Relaxed structures: Ni2CuAl2

In Ni2CuAl2, every Ni atom was replaced by Rh or Pt. Each began in the structure of Ni2CuAl2, and the atoms and the lattice relaxed within its symmetry.

Ni2CuAl2 (P3m1), relaxed in r2SCAN (our DFT code):
{"group": "P3m1", "cell": {"a": 3.948, "c": 4.834}, "sites": [["Al", "1a", 0, 0, 0.9595], ["Al", "1c", "2/3", "1/3", 0.377], ["Cu", "1b", "1/3", "2/3", 0.6436], ["Ni", "1b", "1/3", "2/3", 0.1441], ["Ni", "1c", "2/3", "1/3", 0.8758]]}

Ni2CuAl2 (P3m1), relaxed in LDA (GPAW):
{"group": "P3m1", "cell": {"a": 3.903, "c": 4.777}, "sites": [["Al", "1a", 0, 0, 0.9535], ["Al", "1c", "2/3", "1/3", 0.38], ["Cu", "1b", "1/3", "2/3", 0.6436], ["Ni", "1b", "1/3", "2/3", 0.1446], ["Ni", "1c", "2/3", "1/3", 0.8783]]}

Ni2CuAl2 (P3m1), relaxed in r2SCAN+rVV10 (our DFT code):
{"group": "P3m1", "cell": {"a": 3.938, "c": 4.822}, "sites": [["Al", "1a", 0, 0, 0.9589], ["Al", "1c", "2/3", "1/3", 0.3774], ["Cu", "1b", "1/3", "2/3", 0.6436], ["Ni", "1b", "1/3", "2/3", 0.1442], ["Ni", "1c", "2/3", "1/3", 0.8759]]}

Ni2CuAl2 (P3m1), relaxed in MS-PBEl (VASP):
{"group": "P3m1", "cell": {"a": 3.955, "c": 4.835}, "sites": [["Al", "1a", 0, 0, 0.953], ["Al", "1c", "2/3", "1/3", 0.3792], ["Cu", "1b", "1/3", "2/3", 0.6454], ["Ni", "1b", "1/3", "2/3", 0.1448], ["Ni", "1c", "2/3", "1/3", 0.8775]]}

Ni2CuAl2 (P3m1), relaxed in HSE06 (our DFT code):
{"group": "P3m1", "cell": {"a": 3.959, "c": 4.846}, "sites": [["Al", "1a", 0, 0, 0.963], ["Al", "1c", "2/3", "1/3", 0.3728], ["Cu", "1b", "1/3", "2/3", 0.6448], ["Ni", "1b", "1/3", "2/3", 0.1451], ["Ni", "1c", "2/3", "1/3", 0.8743]]}

Ni2CuAl2 (P3m1), relaxed in HSE12s (our DFT code):
{"group": "P3m1", "cell": {"a": 3.948, "c": 4.857}, "sites": [["Al", "1a", 0, 0, 0.966], ["Al", "1c", "2/3", "1/3", 0.3708], ["Cu", "1b", "1/3", "2/3", 0.6449], ["Ni", "1b", "1/3", "2/3", 0.1452], ["Ni", "1c", "2/3", "1/3", 0.873]]}

Ni2CuAl2 (P3m1), relaxed in optB88-vdW (SIESTA):
{"group": "P3m1", "cell": {"a": 4.003, "c": 4.891}, "sites": [["Al", "1a", 0, 0, 0.9538], ["Al", "1c", "2/3", "1/3", 0.38], ["Cu", "1b", "1/3", "2/3", 0.6427], ["Ni", "1b", "1/3", "2/3", 0.1456], ["Ni", "1c", "2/3", "1/3", 0.878]]}

Rh2CuAl2 (P3m1), relaxed in r2SCAN (our DFT code):
{"group": "P3m1", "cell": {"a": 4.104, "c": 5.09}, "sites": [["Al", "1a", 0, 0, 0.9811], ["Al", "1c", "2/3", "1/3", 0.3631], ["Cu", "1b", "1/3", "2/3", 0.6481], ["Rh", "1b", "1/3", "2/3", 0.1606], ["Rh", "1c", "2/3", "1/3", 0.8471]]}

Rh2CuAl2 (P3m1), relaxed in LDA (GPAW):
{"group": "P3m1", "cell": {"a": 4.07, "c": 5.037}, "sites": [["Al", "1a", 0, 0, 0.9738], ["Al", "1c", "2/3", "1/3", 0.3677], ["Cu", "1b", "1/3", "2/3", 0.6481], ["Rh", "1b", "1/3", "2/3", 0.1599], ["Rh", "1c", "2/3", "1/3", 0.8505]]}

Rh2CuAl2 (P3m1), relaxed in MS-PBEl (VASP):
{"group": "P3m1", "cell": {"a": 4.114, "c": 5.086}, "sites": [["Al", "1a", 0, 0, 0.9766], ["Al", "1c", "2/3", "1/3", 0.3661], ["Cu", "1b", "1/3", "2/3", 0.6474], ["Rh", "1b", "1/3", "2/3", 0.1588], ["Rh", "1c", "2/3", "1/3", 0.8511]]}

Rh2CuAl2 (P3m1), relaxed in HSE06 (our DFT code):
{"group": "P3m1", "cell": {"a": 4.098, "c": 5.099}, "sites": [["Al", "1a", 0, 0, 0.9806], ["Al", "1c", "2/3", "1/3", 0.3621], ["Cu", "1b", "1/3", "2/3", 0.6484], ["Rh", "1b", "1/3", "2/3", 0.1608], ["Rh", "1c", "2/3", "1/3", 0.8481]]}

Rh2CuAl2 (P3m1), relaxed in HSE12s (our DFT code):
{"group": "P3m1", "cell": {"a": 4.09, "c": 5.091}, "sites": [["Al", "1a", 0, 0, 0.9811], ["Al", "1c", "2/3", "1/3", 0.3611], ["Cu", "1b", "1/3", "2/3", 0.6486], ["Rh", "1b", "1/3", "2/3", 0.1609], ["Rh", "1c", "2/3", "1/3", 0.8482]]}

Rh2CuAl2 (P3m1), relaxed in optB88-vdW (SIESTA):
{"group": "P3m1", "cell": {"a": 4.155, "c": 5.16}, "sites": [["Al", "1a", 0, 0, 0.9732], ["Al", "1c", "2/3", "1/3", 0.368], ["Cu", "1b", "1/3", "2/3", 0.6471], ["Rh", "1b", "1/3", "2/3", 0.1608], ["Rh", "1c", "2/3", "1/3", 0.8509]]}

Pt2CuAl2 (P3m1), relaxed in r2SCAN (our DFT code):
{"group": "P3m1", "cell": {"a": 4.171, "c": 5.183}, "sites": [["Al", "1a", 0, 0, 0.9684], ["Al", "1c", "2/3", "1/3", 0.3728], ["Cu", "1b", "1/3", "2/3", 0.645], ["Pt", "1b", "1/3", "2/3", 0.1624], ["Pt", "1c", "2/3", "1/3", 0.8513]]}

Pt2CuAl2 (P3m1), relaxed in LDA (GPAW):
{"group": "P3m1", "cell": {"a": 4.134, "c": 5.127}, "sites": [["Al", "1a", 0, 0, 0.9619], ["Al", "1c", "2/3", "1/3", 0.3761], ["Cu", "1b", "1/3", "2/3", 0.645], ["Pt", "1b", "1/3", "2/3", 0.1619], ["Pt", "1c", "2/3", "1/3", 0.8551]]}

Pt2CuAl2 (P3m1), relaxed in r2SCAN+rVV10 (our DFT code):
{"group": "P3m1", "cell": {"a": 4.16, "c": 5.17}, "sites": [["Al", "1a", 0, 0, 0.9679], ["Al", "1c", "2/3", "1/3", 0.3732], ["Cu", "1b", "1/3", "2/3", 0.645], ["Pt", "1b", "1/3", "2/3", 0.1623], ["Pt", "1c", "2/3", "1/3", 0.8516]]}

Pt2CuAl2 (P3m1), relaxed in MS-PBEl (VASP):
{"group": "P3m1", "cell": {"a": 4.178, "c": 5.147}, "sites": [["Al", "1a", 0, 0, 0.9647], ["Al", "1c", "2/3", "1/3", 0.3729], ["Cu", "1b", "1/3", "2/3", 0.6467], ["Pt", "1b", "1/3", "2/3", 0.1604], ["Pt", "1c", "2/3", "1/3", 0.8553]]}

Pt2CuAl2 (P3m1), relaxed in HSE06 (our DFT code):
{"group": "P3m1", "cell": {"a": 4.16, "c": 5.238}, "sites": [["Al", "1a", 0, 0, 0.9662], ["Al", "1c", "2/3", "1/3", 0.3782], ["Cu", "1b", "1/3", "2/3", 0.6401], ["Pt", "1b", "1/3", "2/3", 0.1592], ["Pt", "1c", "2/3", "1/3", 0.8564]]}

Pt2CuAl2 (P3m1), relaxed in HSE12s (our DFT code):
{"group": "P3m1", "cell": {"a": 4.146, "c": 5.266}, "sites": [["Al", "1a", 0, 0, 0.9682], ["Al", "1c", "2/3", "1/3", 0.3781], ["Cu", "1b", "1/3", "2/3", 0.6393], ["Pt", "1b", "1/3", "2/3", 0.1591], ["Pt", "1c", "2/3", "1/3", 0.8553]]}

Pt2CuAl2 (P3m1), relaxed in optB88-vdW (SIESTA):
{"group": "P3m1", "cell": {"a": 4.219, "c": 5.271}, "sites": [["Al", "1a", 0, 0, 0.9597], ["Al", "1c", "2/3", "1/3", 0.3765], ["Cu", "1b", "1/3", "2/3", 0.645], ["Pt", "1b", "1/3", "2/3", 0.1662], ["Pt", "1c", "2/3", "1/3", 0.8527]]}

Pt2CuAl2 (P3m1), held on the lattice of Ni2CuAl2, relaxed in r2SCAN (our DFT code):
{"group": "P3m1", "cell": {"a": 3.948, "c": 4.834}, "sites": [["Al", "1a", 0, 0, 0.9703], ["Al", "1c", "2/3", "1/3", 0.3699], ["Cu", "1b", "1/3", "2/3", 0.6471], ["Pt", "1b", "1/3", "2/3", 0.1648], ["Pt", "1c", "2/3", "1/3", 0.8479]]}

Pt2CuAl2 (P3m1), held on the lattice of Ni2CuAl2, relaxed in LDA (GPAW):
{"group": "P3m1", "cell": {"a": 3.903, "c": 4.777}, "sites": [["Al", "1a", 0, 0, 0.9655], ["Al", "1c", "2/3", "1/3", 0.3727], ["Cu", "1b", "1/3", "2/3", 0.6464], ["Pt", "1b", "1/3", "2/3", 0.1644], ["Pt", "1c", "2/3", "1/3", 0.851]]}

Pt2CuAl2 (P3m1), held on the lattice of Ni2CuAl2, relaxed in MS-PBEl (VASP):
{"group": "P3m1", "cell": {"a": 3.955, "c": 4.834}, "sites": [["Al", "1a", 0, 0, 0.9659], ["Al", "1c", "2/3", "1/3", 0.3723], ["Cu", "1b", "1/3", "2/3", 0.6465], ["Pt", "1b", "1/3", "2/3", 0.1631], ["Pt", "1c", "2/3", "1/3", 0.8521]]}

Pt2CuAl2 (P3m1), held on the lattice of Ni2CuAl2, relaxed in HSE06 (our DFT code):
{"group": "P3m1", "cell": {"a": 3.959, "c": 4.846}, "sites": [["Al", "1a", 0, 0, 0.968], ["Al", "1c", "2/3", "1/3", 0.3715], ["Cu", "1b", "1/3", "2/3", 0.6466], ["Pt", "1b", "1/3", "2/3", 0.163], ["Pt", "1c", "2/3", "1/3", 0.8509]]}

Pt2CuAl2 (P3m1), held on the lattice of Ni2CuAl2, relaxed in HSE12s (our DFT code):
{"group": "P3m1", "cell": {"a": 3.948, "c": 4.855}, "sites": [["Al", "1a", 0, 0, 0.9699], ["Al", "1c", "2/3", "1/3", 0.3717], ["Cu", "1b", "1/3", "2/3", 0.6455], ["Pt", "1b", "1/3", "2/3", 0.1625], ["Pt", "1c", "2/3", "1/3", 0.8504]]}

Pt2CuAl2 (P3m1), held on the lattice of Ni2CuAl2, relaxed in optB88-vdW (SIESTA):
{"group": "P3m1", "cell": {"a": 4.003, "c": 4.891}, "sites": [["Al", "1a", 0, 0, 0.963], ["Al", "1c", "2/3", "1/3", 0.3723], ["Cu", "1b", "1/3", "2/3", 0.6475], ["Pt", "1b", "1/3", "2/3", 0.1665], ["Pt", "1c", "2/3", "1/3", 0.8506]]}
